Relaxed structures: GeSi7

In GeSi7, one Ge atom in 4 was replaced by Sn, Sb or Bi. All runs used one cell of 32 atoms, in which the atoms and the lattice relaxed.

GeSi7 (P-4m2), relaxed in r2SCAN+SOC:
{"group": "P-4m2", "cell": {"a": 3.87, "c": 10.921}, "sites": [["Ge", "1d", 0, 0, 0.5], ["Si", "1a", 0, 0, 0], ["Si", "2f", 0.5, 0.5, 0.2482], ["Si", "2g", 0, 0.5, 0.3716], ["Si", "2g", 0, 0.5, 0.876]]}

Sn substituting for Ge in GeSi7 (P-4m2), 1 in 4, relaxed in r2SCAN:
{"group": "I-4m2", "cell": {"a": 7.779, "c": 21.958}, "sites": [["Ge", "2a", 0, 0, 0], ["Ge", "4f", 0, 0.5, 0.0002], ["Si", "2c", 0, 0.5, 0.25], ["Si", "2d", 0, 0.5, 0.75], ["Si", "4e", 0, 0, 0.2523], ["Si", "8i", 0, 0.2464, 0.1898], ["Si", "8i", 0, 0.2493, 0.9361], ["Si", "8i", 0, 0.2515, 0.6873], ["Si", "8i", 0, 0.2619, 0.4318], ["Si", "16j", 0.247, 0.2471, 0.873], ["Sn", "2b", 0, 0, 0.5]]}

Sn substituting for Ge in GeSi7 (P-4m2), 1 in 4, relaxed in PBEsol:
{"group": "I-4m2", "cell": {"a": 7.767, "c": 21.902}, "sites": [["Ge", "2a", 0, 0, 0], ["Ge", "4f", 0, 0.5, 0.0002], ["Si", "2c", 0, 0.5, 0.25], ["Si", "2d", 0, 0.5, 0.75], ["Si", "4e", 0, 0, 0.2525], ["Si", "8i", 0, 0.2463, 0.1899], ["Si", "8i", 0, 0.2493, 0.936], ["Si", "8i", 0, 0.2516, 0.6872], ["Si", "8i", 0, 0.262, 0.4317], ["Si", "16j", 0.2468, 0.247, 0.8729], ["Sn", "2b", 0, 0, 0.5]]}

Sn substituting for Ge in GeSi7 (P-4m2), 1 in 4, relaxed in r2SCAN+SOC:
{"group": "I-4m2", "cell": {"a": 7.779, "c": 21.958}, "sites": [["Ge", "2a", 0, 0, 0], ["Ge", "4f", 0, 0.5, 0.0002], ["Si", "2c", 0, 0.5, 0.25], ["Si", "2d", 0, 0.5, 0.75], ["Si", "4e", 0, 0, 0.2523], ["Si", "8i", 0, 0.2464, 0.1898], ["Si", "8i", 0, 0.2493, 0.9361], ["Si", "8i", 0, 0.2514, 0.6873], ["Si", "8i", 0, 0.2619, 0.4319], ["Si", "16j", 0.247, 0.2471, 0.873], ["Sn", "2b", 0, 0, 0.5]]}

Sb substituting for Ge in GeSi7 (P-4m2), 1 in 4, relaxed in r2SCAN:
{"group": "I-4m2", "cell": {"a": 7.78, "c": 21.866}, "sites": [["Ge", "2a", 0, 0, 0], ["Ge", "4f", 0, 0.5, 0.5012], ["Sb", "2b", 0, 0, 0.5], ["Si", "2c", 0, 0.5, 0.25], ["Si", "2d", 0, 0.5, 0.75], ["Si", "4e", 0, 0, 0.2513], ["Si", "8i", 0, 0.2481, 0.1894], ["Si", "8i", 0, 0.2482, 0.9357], ["Si", "8i", 0, 0.2507, 0.688], ["Si", "8i", 0, 0.2658, 0.4308], ["Si", "16j", 0.246, 0.2486, 0.8726]]}

Sb substituting for Ge in GeSi7 (P-4m2), 1 in 4, relaxed in PBEsol:
{"group": "I-4m2", "cell": {"a": 7.769, "c": 21.804}, "sites": [["Ge", "2a", 0, 0, 0], ["Ge", "4f", 0, 0.5, 0.5014], ["Sb", "2b", 0, 0, 0.5], ["Si", "2c", 0, 0.5, 0.25], ["Si", "2d", 0, 0.5, 0.75], ["Si", "4e", 0, 0, 0.2513], ["Si", "8i", 0, 0.2481, 0.9356], ["Si", "8i", 0, 0.2482, 0.1895], ["Si", "8i", 0, 0.2507, 0.6881], ["Si", "8i", 0, 0.2661, 0.4307], ["Si", "16j", 0.2459, 0.2487, 0.8725]]}

Sb substituting for Ge in GeSi7 (P-4m2), 1 in 4, relaxed in r2SCAN+SOC:
{"group": "I-4m2", "cell": {"a": 7.781, "c": 21.863}, "sites": [["Ge", "2a", 0, 0, 0], ["Ge", "4f", 0, 0.5, 0.5012], ["Sb", "2b", 0, 0, 0.5], ["Si", "2c", 0, 0.5, 0.25], ["Si", "2d", 0, 0.5, 0.75], ["Si", "4e", 0, 0, 0.2513], ["Si", "8i", 0, 0.2481, 0.1894], ["Si", "8i", 0, 0.2482, 0.9357], ["Si", "8i", 0, 0.2507, 0.688], ["Si", "8i", 0, 0.2658, 0.4308], ["Si", "16j", 0.246, 0.2486, 0.8726]]}

Bi substituting for Ge in GeSi7 (P-4m2), 1 in 4, relaxed in r2SCAN:
{"group": "I-4m2", "cell": {"a": 7.798, "c": 21.915}, "sites": [["Bi", "2b", 0, 0, 0.5], ["Ge", "2a", 0, 0, 0], ["Ge", "4f", 0, 0.5, 0.5011], ["Si", "2c", 0, 0.5, 0.25], ["Si", "2d", 0, 0.5, 0.75], ["Si", "4e", 0, 0, 0.2526], ["Si", "8i", 0, 0.2465, 0.1903], ["Si", "8i", 0, 0.2481, 0.9358], ["Si", "8i", 0, 0.2515, 0.6876], ["Si", "8i", 0, 0.2725, 0.4289], ["Si", "16j", 0.245, 0.2471, 0.8721]]}

Bi substituting for Ge in GeSi7 (P-4m2), 1 in 4, relaxed in PBEsol:
{"group": "I-4m2", "cell": {"a": 7.787, "c": 21.84}, "sites": [["Bi", "2b", 0, 0, 0.5], ["Ge", "2a", 0, 0, 0], ["Ge", "4f", 0, 0.5, 0.5013], ["Si", "2c", 0, 0.5, 0.25], ["Si", "2d", 0, 0.5, 0.75], ["Si", "4e", 0, 0, 0.2527], ["Si", "8i", 0, 0.2465, 0.1904], ["Si", "8i", 0, 0.2479, 0.9357], ["Si", "8i", 0, 0.2516, 0.6876], ["Si", "8i", 0, 0.2729, 0.4287], ["Si", "16j", 0.2447, 0.2471, 0.872]]}

Bi substituting for Ge in GeSi7 (P-4m2), 1 in 4, relaxed in r2SCAN+SOC:
{"group": "I-4m2", "cell": {"a": 7.798, "c": 21.911}, "sites": [["Bi", "2b", 0, 0, 0.5], ["Ge", "2a", 0, 0, 0], ["Ge", "4f", 0, 0.5, 0.5012], ["Si", "2c", 0, 0.5, 0.25], ["Si", "2d", 0, 0.5, 0.75], ["Si", "4e", 0, 0, 0.2526], ["Si", "8i", 0, 0.2465, 0.1903], ["Si", "8i", 0, 0.2481, 0.9357], ["Si", "8i", 0, 0.2516, 0.6876], ["Si", "8i", 0, 0.2728, 0.4289], ["Si", "16j", 0.245, 0.2471, 0.8721]]}
